Relaxed structures: NiGeO3

Films of NiGeO3 with (0001) faces were cut to different thicknesses. Each has the bulk's composition, and bare surfaces. Indices refer to the conventional cell of the ordered crystal (R-3). The in-plane lattice was held at the bulk's, and all atoms relaxed.

NiGeO3 (R-3), spin-polarized, relaxed in r2SCAN+rVV10:
{"group": "R-3", "cell": {"a": 4.914, "c": 13.642}, "sites": [["Ge", "6c", 0, 0, 0.3473], ["Ni", "6c", 0, 0, 0.1452], ["O", "18f", 0.019, 0.3726, 0.9226]]}

The (0001) surface of NiGeO3 (R-3), 4.5 Å film, spin-polarized, relaxed in HSE06:
10
Lattice="4.9191 0 0 -2.4595 4.26 0 0 0 16.9721" pbc="T T F"
Ni 2.46 1.42 6.923
O -0.659 1.42 7.439
O 1.559 2.98 7.439
O -0.9 4.12 7.439
Ge 0 0 8.486
Ge 0 2.84 8.486
O 0.659 1.42 9.533
O -1.559 2.98 9.533
O 0.9 4.12 9.533
Ni 2.46 1.42 10.049

The (0001) surface of NiGeO3 (R-3), 4.5 Å film, spin-polarized, relaxed in PBEsol:
10
Lattice="4.9311 0 0 -2.4656 4.2705 0 0 0 16.9721" pbc="T T F"
Ni 2.466 1.423 6.967
O -0.668 1.423 7.421
O 1.567 2.98 7.421
O -0.899 4.138 7.421
Ge 0 0 8.486
Ge 0 2.847 8.486
O 0.668 1.423 9.551
O -1.567 2.98 9.551
O 0.899 4.138 9.551
Ni 2.466 1.423 10.005

The (0001) surface of NiGeO3 (R-3), 4.5 Å film, spin-polarized, relaxed in r2SCAN:
10
Lattice="4.9238 0 0 -2.4619 4.2642 0 0 0 16.9721" pbc="T T F"
Ni 2.462 1.421 6.923
O -0.664 1.421 7.435
O 1.563 2.979 7.435
O -0.899 4.128 7.435
Ge 0 0 8.486
Ge 0 2.843 8.486
O 0.664 1.421 9.537
O -1.563 2.979 9.537
O 0.899 4.128 9.537
Ni 2.462 1.421 10.049

The (0001) surface of NiGeO3 (R-3), 4.5 Å film, spin-polarized, relaxed in r2SCAN+rVV10:
10
Lattice="4.9142 0 0 -2.4571 4.2558 0 0 0 16.9721" pbc="T T F"
Ni 2.457 1.419 6.923
O -0.662 1.419 7.434
O 1.559 2.974 7.434
O -0.898 4.12 7.434
Ge 0 0 8.486
Ge 0 2.837 8.486
O 0.662 1.419 9.538
O -1.559 2.974 9.538
O 0.898 4.12 9.538
Ni 2.457 1.419 10.049

The (0001) surface of NiGeO3 (R-3), 9.1 Å film, spin-polarized, relaxed in HSE06:
20
Lattice="4.9191 0 0 -2.4595 4.26 0 0 0 21.5112" pbc="T T F"
Ni 2.46 1.42 6.92
O -0.652 1.389 7.407
O 1.583 3.001 7.407
O -0.931 4.131 7.407
Ge 0 2.84 8.346
Ge 0 0 8.544
O 0.672 1.477 9.51
O -1.517 2.94 9.51
O 0.845 4.104 9.51
Ni 2.46 1.42 10.444
Ni 0 2.84 11.067
O 1.615 0.156 12.001
O 3.976 1.32 12.001
O 1.788 2.783 12.001
Ge 0 0 12.967
Ge 2.46 1.42 13.165
O 3.39 0.13 14.104
O 0.877 1.259 14.104
O 3.112 2.871 14.104
Ni 0 2.84 14.591

The (0001) surface of NiGeO3 (R-3), 9.1 Å film, spin-polarized, relaxed in PBEsol:
20
Lattice="4.9311 0 0 -2.4656 4.2705 0 0 0 21.5112" pbc="T T F"
Ni 2.466 1.423 6.979
O -0.664 1.386 7.413
O 1.597 3.002 7.413
O -0.933 4.153 7.413
Ge 0 2.847 8.36
Ge 0 0 8.576
O 0.689 1.488 9.546
O -1.521 2.93 9.546
O 0.833 4.123 9.546
Ni 2.466 1.423 10.45
Ni 0 2.847 11.061
O 1.633 0.148 11.965
O 3.987 1.34 11.965
O 1.777 2.783 11.965
Ge 0 0 12.935
Ge 2.466 1.423 13.151
O 3.398 0.118 14.098
O 0.868 1.268 14.098
O 3.13 2.884 14.098
Ni 0 2.847 14.532

The (0001) surface of NiGeO3 (R-3), 9.1 Å film, spin-polarized, relaxed in r2SCAN:
20
Lattice="4.9238 0 0 -2.4619 4.2642 0 0 0 21.5112" pbc="T T F"
Ni 2.462 1.421 6.923
O -0.659 1.389 7.41
O 1.588 2.999 7.41
O -0.93 4.14 7.41
Ge 0 2.843 8.35
Ge 0 0 8.554
O 0.677 1.479 9.521
O -1.519 2.939 9.521
O 0.843 4.11 9.521
Ni 2.462 1.421 10.447
Ni 0 2.843 11.064
O 1.619 0.154 11.99
O 3.981 1.325 11.99
O 1.785 2.785 11.99
Ge 0 0 12.957
Ge 2.462 1.421 13.161
O 3.392 0.124 14.102
O 0.874 1.265 14.102
O 3.121 2.875 14.102
Ni 0 2.843 14.589

The (0001) surface of NiGeO3 (R-3), 9.1 Å film, spin-polarized, relaxed in r2SCAN+rVV10:
20
Lattice="4.9142 0 0 -2.4571 4.2558 0 0 0 21.5112" pbc="T T F"
Ni 2.457 1.419 6.931
O -0.657 1.385 7.417
O 1.586 2.995 7.417
O -0.929 4.132 7.417
Ge 0 2.837 8.356
Ge 0 0 8.563
O 0.676 1.476 9.528
O -1.517 2.932 9.528
O 0.841 4.103 9.528
Ni 2.457 1.419 10.449
Ni 0 2.837 11.062
O 1.616 0.153 11.984
O 3.974 1.323 11.984
O 1.781 2.78 11.984
Ge 0 0 12.949
Ge 2.457 1.419 13.155
O 3.386 0.124 14.095
O 0.872 1.261 14.095
O 3.114 2.87 14.095
Ni 0 2.837 14.58

The (0001) surface of NiGeO3 (R-3), 13.6 Å film, spin-polarized, relaxed in HSE06:
30
Lattice="4.9191 0 0 -2.4595 4.26 0 0 0 26.0503" pbc="T T F"
Ni 2.46 1.42 6.902
O -0.653 1.389 7.39
O 1.583 3 7.39
O -0.93 4.131 7.39
Ge 0 2.84 8.33
Ge 0 0 8.525
O 0.67 1.476 9.494
O -1.516 2.942 9.494
O 0.847 4.102 9.494
Ni 2.46 1.42 10.438
Ni 0 2.84 11.046
O 1.634 0.171 11.974
O 3.954 1.33 11.974
O 1.79 2.76 11.974
Ge 0 0 12.839
Ge 2.46 1.42 13.212
O 3.424 0.09 14.077
O 0.826 1.249 14.077
O 3.129 2.92 14.077
Ni 0 2.84 15.004
Ni 0 0 15.612
O -0.847 1.578 16.556
O 1.516 2.738 16.556
O -0.67 4.204 16.556
Ge 2.46 1.42 17.525
Ge 0 2.84 17.721
O 3.112 0.031 18.661
O 0.93 1.55 18.661
O 3.336 2.68 18.661
Ni 0 0 19.148

The (0001) surface of NiGeO3 (R-3), 13.6 Å film, spin-polarized, relaxed in PBEsol:
30
Lattice="4.9311 0 0 -2.4656 4.2705 0 0 0 26.0503" pbc="T T F"
Ni 2.466 1.423 6.98
O -0.664 1.387 7.415
O 1.597 3.002 7.415
O -0.932 4.153 7.415
Ge 0 2.847 8.363
Ge 0 0 8.575
O 0.687 1.486 9.549
O -1.522 2.933 9.549
O 0.835 4.122 9.549
Ni 2.466 1.423 10.467
Ni 0 2.847 11.056
O 1.656 0.162 11.962
O 3.963 1.353 11.962
O 1.778 2.755 11.962
Ge 0 0 12.822
Ge 2.466 1.423 13.228
O 3.434 0.07 14.088
O 0.81 1.261 14.088
O 3.153 2.939 14.088
Ni 0 2.847 14.995
Ni 0 0 15.583
O -0.835 1.572 16.501
O 1.522 2.761 16.501
O -0.687 4.208 16.501
Ge 2.466 1.423 17.475
Ge 0 2.847 17.687
O 3.13 0.037 18.635
O 0.932 1.541 18.635
O 3.334 2.692 18.635
Ni 0 0 19.07

The (0001) surface of NiGeO3 (R-3), 13.6 Å film, spin-polarized, relaxed in r2SCAN:
30
Lattice="4.9238 0 0 -2.4619 4.2642 0 0 0 26.0503" pbc="T T F"
Ni 2.462 1.421 6.91
O -0.659 1.389 7.398
O 1.588 2.999 7.398
O -0.929 4.14 7.398
Ge 0 2.843 8.339
Ge 0 0 8.54
O 0.674 1.478 9.51
O -1.519 2.941 9.51
O 0.845 4.109 9.51
Ni 2.462 1.421 10.447
Ni 0 2.843 11.049
O 1.64 0.167 11.97
O 3.959 1.336 11.97
O 1.787 2.76 11.97
Ge 0 0 12.833
Ge 2.462 1.421 13.218
O 3.427 0.085 14.081
O 0.822 1.254 14.081
O 3.137 2.925 14.081
Ni 0 2.843 15.002
Ni 0 0 15.603
O -0.845 1.576 16.54
O 1.519 2.744 16.54
O -0.674 4.208 16.54
Ge 2.462 1.421 17.51
Ge 0 2.843 17.711
O 3.121 0.032 18.653
O 0.929 1.546 18.653
O 3.336 2.687 18.653
Ni 0 0 19.14

The (0001) surface of NiGeO3 (R-3), 13.6 Å film, spin-polarized, relaxed in r2SCAN+rVV10:
30
Lattice="4.9142 0 0 -2.4571 4.2558 0 0 0 26.0503" pbc="T T F"
Ni 2.457 1.419 6.927
O -0.657 1.386 7.413
O 1.585 2.994 7.413
O -0.928 4.132 7.413
Ge 0 2.837 8.354
Ge 0 0 8.557
O 0.674 1.475 9.526
O -1.517 2.935 9.526
O 0.843 4.102 9.526
Ni 2.457 1.419 10.457
Ni 0 2.837 11.056
O 1.638 0.166 11.971
O 3.951 1.335 11.971
O 1.782 2.754 11.971
Ge 0 0 12.83
Ge 2.457 1.419 13.22
O 3.42 0.084 14.079
O 0.819 1.252 14.079
O 3.132 2.92 14.079
Ni 0 2.837 14.995
Ni 0 0 15.594
O -0.843 1.573 16.525
O 1.517 2.739 16.525
O -0.674 4.2 16.525
Ge 2.457 1.419 17.493
Ge 0 2.837 17.696
O 3.114 0.033 18.637
O 0.928 1.543 18.637
O 3.329 2.68 18.637
Ni 0 0 19.123

The (0001) surface of NiGeO3 (R-3), 18.2 Å film, spin-polarized, relaxed in HSE06:
40
Lattice="4.9191 0 0 -2.4595 4.26 0 0 0 30.5895" pbc="T T F"
Ni 2.46 1.42 6.884
O -0.653 1.389 7.371
O 1.583 3 7.371
O -0.93 4.131 7.371
Ge 0 2.84 8.311
Ge 0 0 8.506
O 0.67 1.476 9.476
O -1.516 2.942 9.476
O 0.847 4.102 9.476
Ni 2.46 1.42 10.419
Ni 0 2.84 11.028
O 1.633 0.17 11.955
O 3.955 1.33 11.955
O 1.79 2.76 11.955
Ge 0 0 12.822
Ge 2.46 1.42 13.191
O 3.424 0.093 14.06
O 0.828 1.248 14.06
O 3.126 2.919 14.06
Ni 0 2.84 14.998
Ni 0 0 15.592
O -0.828 1.592 16.529
O 1.495 2.747 16.529
O -0.667 4.181 16.529
Ge 2.46 1.42 17.398
Ge 0 2.84 17.767
O 3.129 0.08 18.634
O 0.964 1.511 18.634
O 3.286 2.67 18.634
Ni 0 0 19.562
Ni 2.46 1.42 20.171
O -0.67 1.364 21.114
O 1.613 2.998 21.114
O -0.943 4.158 21.114
Ge 0 2.84 22.083
Ge 0 0 22.278
O 0.653 1.451 23.218
O -1.53 2.97 23.218
O 0.877 4.1 23.218
Ni 2.46 1.42 23.706

The (0001) surface of NiGeO3 (R-3), 18.2 Å film, spin-polarized, relaxed in PBEsol:
40
Lattice="4.9311 0 0 -2.4656 4.2705 0 0 0 30.5895" pbc="T T F"
Ni 2.466 1.423 6.98
O -0.664 1.387 7.415
O 1.597 3.002 7.415
O -0.932 4.152 7.415
Ge 0 2.847 8.363
Ge 0 0 8.575
O 0.687 1.486 9.549
O -1.522 2.933 9.549
O 0.835 4.122 9.549
Ni 2.466 1.423 10.467
Ni 0 2.847 11.056
O 1.656 0.162 11.963
O 3.963 1.353 11.963
O 1.778 2.756 11.963
Ge 0 0 12.824
Ge 2.466 1.423 13.226
O 3.433 0.073 14.09
O 0.812 1.261 14.09
O 3.151 2.937 14.09
Ni 0 2.847 15.012
Ni 0 0 15.578
O -0.812 1.586 16.499
O 1.498 2.774 16.499
O -0.686 4.18 16.499
Ge 2.466 1.423 17.363
Ge 0 2.847 17.765
O 3.153 0.091 18.627
O 0.968 1.494 18.627
O 3.276 2.685 18.627
Ni 0 0 19.534
Ni 2.466 1.423 20.123
O -0.687 1.361 21.04
O 1.63 2.995 21.04
O -0.944 4.185 21.04
Ge 0 2.847 22.014
Ge 0 0 22.227
O 0.664 1.46 23.175
O -1.533 2.965 23.175
O 0.869 4.116 23.175
Ni 2.466 1.423 23.609

The (0001) surface of NiGeO3 (R-3), 18.2 Å film, spin-polarized, relaxed in r2SCAN:
40
Lattice="4.9238 0 0 -2.4619 4.2642 0 0 0 30.5895" pbc="T T F"
Ni 2.462 1.421 6.897
O -0.659 1.389 7.384
O 1.588 2.999 7.384
O -0.929 4.14 7.384
Ge 0 2.843 8.326
Ge 0 0 8.527
O 0.674 1.478 9.497
O -1.519 2.941 9.497
O 0.845 4.109 9.497
Ni 2.462 1.421 10.433
Ni 0 2.843 11.036
O 1.639 0.167 11.957
O 3.959 1.336 11.957
O 1.787 2.761 11.957
Ge 0 0 12.822
Ge 2.462 1.421 13.202
O 3.427 0.088 14.07
O 0.825 1.253 14.07
O 3.134 2.924 14.07
Ni 0 2.843 15.001
Ni 0 0 15.588
O -0.825 1.59 16.52
O 1.497 2.755 16.52
O -0.673 4.183 16.52
Ge 2.462 1.421 17.387
Ge 0 2.843 17.768
O 3.137 0.082 18.633
O 0.964 1.507 18.633
O 3.285 2.676 18.633
Ni 0 0 19.554
Ni 2.462 1.421 20.156
O -0.674 1.365 21.092
O 1.617 2.998 21.092
O -0.943 4.166 21.092
Ge 0 2.843 22.063
Ge 0 0 22.264
O 0.659 1.453 23.205
O -1.533 2.967 23.205
O 0.874 4.108 23.205
Ni 2.462 1.421 23.692

The (0001) surface of NiGeO3 (R-3), 18.2 Å film, spin-polarized, relaxed in r2SCAN+rVV10:
40
Lattice="4.9142 0 0 -2.4571 4.2558 0 0 0 30.5895" pbc="T T F"
Ni 2.457 1.419 6.923
O -0.657 1.386 7.409
O 1.585 2.994 7.409
O -0.928 4.132 7.409
Ge 0 2.837 8.35
Ge 0 0 8.553
O 0.674 1.475 9.521
O -1.517 2.935 9.521
O 0.843 4.102 9.521
Ni 2.457 1.419 10.452
Ni 0 2.837 11.051
O 1.637 0.166 11.967
O 3.952 1.335 11.967
O 1.782 2.755 11.967
Ge 0 0 12.828
Ge 2.457 1.419 13.213
O 3.42 0.086 14.077
O 0.822 1.251 14.077
O 3.13 2.919 14.077
Ni 0 2.837 15.002
Ni 0 0 15.587
O -0.822 1.586 16.513
O 1.494 2.751 16.513
O -0.673 4.174 16.513
Ge 2.457 1.419 17.376
Ge 0 2.837 17.761
O 3.132 0.082 18.623
O 0.962 1.502 18.623
O 3.277 2.671 18.623
Ni 0 0 19.538
Ni 2.457 1.419 20.137
O -0.674 1.362 21.068
O 1.614 2.991 21.068
O -0.94 4.158 21.068
Ge 0 2.837 22.036
Ge 0 0 22.24
O 0.657 1.451 23.18
O -1.529 2.961 23.18
O 0.872 4.099 23.18
Ni 2.457 1.419 23.667
